Relaxed structures: SrCaTi2O6

In SrCaTi2O6, every Ti atom was replaced by Zr, Nb or Hf. Each began in the structure of SrCaTi2O6, and the atoms and the lattice relaxed within its symmetry.

SrCaZr2O6 (P4/mmm), held on the lattice of SrCaTi2O6, relaxed in PBE (VASP):
{"group": "P4/mmm", "cell": {"a": 5.536, "c": 3.912}, "sites": [["Ca", "1a", 0, 0, 0], ["O", "2f", 0, 0.5, 0], ["O", "4k", 0.2471, 0.2471, 0.5], ["Sr", "1c", 0.5, 0.5, 0], ["Zr", "2e", 0, 0.5, 0.5]]}
